Relaxed structures: Ba2TiSnO6

Biaxial strain was applied to Ba2TiSnO6 in the (100) plane. Positive strain is tensile. The atoms and the rest of the lattice relaxed, so that the only stress is the imposed one.

Ba2TiSnO6 (Pmm2), -2.4% biaxial strain in the (100) plane, relaxed in PBE (VASP):
{"group": "Pmm2", "cell": {"a": 4.179, "b": 7.969, "c": 4.094}, "sites": [["Ba", "2h", 0.5, 0.2437, 0.4215], ["O", "1a", 0, 0, 0.4484], ["O", "1b", 0, 0.5, 0.4297], ["O", "1c", 0.5, 0, 0.9294], ["O", "1d", 0.5, 0.5, 0.9275], ["O", "2g", 0, 0.241, 0.938], ["Sn", "1b", 0, 0.5, 0.9287], ["Ti", "1a", 0, 0, 0.8973]]}

Ba2TiSnO6 (Pmm2), -1.2% biaxial strain in the (100) plane, relaxed in PBE (VASP):
{"group": "Pmm2", "cell": {"a": 4.144, "b": 8.067, "c": 4.145}, "sites": [["Ba", "2h", 0.5, 0.2438, 0.4203], ["O", "1a", 0, 0, 0.4534], ["O", "1b", 0, 0.5, 0.4291], ["O", "1c", 0.5, 0, 0.9318], ["O", "1d", 0.5, 0.5, 0.9275], ["O", "2g", 0, 0.2409, 0.9375], ["Sn", "1b", 0, 0.5, 0.9279], ["Ti", "1a", 0, 0, 0.8946]]}

Ba2TiSnO6 (Pmm2), +1.2% biaxial strain in the (100) plane, relaxed in PBE (VASP):
{"group": "Pmm2", "cell": {"a": 4.079, "b": 8.263, "c": 4.245}, "sites": [["Ba", "2h", 0.5, 0.2442, 0.4171], ["O", "1a", 0, 0, 0.4637], ["O", "1b", 0, 0.5, 0.4277], ["O", "1c", 0.5, 0, 0.9383], ["O", "1d", 0.5, 0.5, 0.9279], ["O", "2g", 0, 0.241, 0.936], ["Sn", "1b", 0, 0.5, 0.9257], ["Ti", "1a", 0, 0, 0.8903]]}

Ba2TiSnO6 (Pmm2), +2.4% biaxial strain in the (100) plane, relaxed in PBE (VASP):
{"group": "Pmm2", "cell": {"a": 4.05, "b": 8.361, "c": 4.296}, "sites": [["Ba", "2h", 0.5, 0.2445, 0.4149], ["O", "1a", 0, 0, 0.469], ["O", "1b", 0, 0.5, 0.4269], ["O", "1c", 0.5, 0, 0.9424], ["O", "1d", 0.5, 0.5, 0.9288], ["O", "2g", 0, 0.2411, 0.9352], ["Sn", "1b", 0, 0.5, 0.9241], ["Ti", "1a", 0, 0, 0.8886]]}

Ba2TiSnO6 (Pmm2), +2.4% biaxial strain in the (100) plane, other dimensions held, relaxed in PBE (VASP):
{"group": "Pmm2", "cell": {"a": 4.11, "b": 8.361, "c": 4.296}, "sites": [["Ba", "2h", 0.5, 0.2445, 0.4144], ["O", "1a", 0, 0, 0.4693], ["O", "1b", 0, 0.5, 0.4275], ["O", "1c", 0.5, 0, 0.9397], ["O", "1d", 0.5, 0.5, 0.9288], ["O", "2g", 0, 0.2409, 0.9365], ["Sn", "1b", 0, 0.5, 0.9248], ["Ti", "1a", 0, 0, 0.888]]}
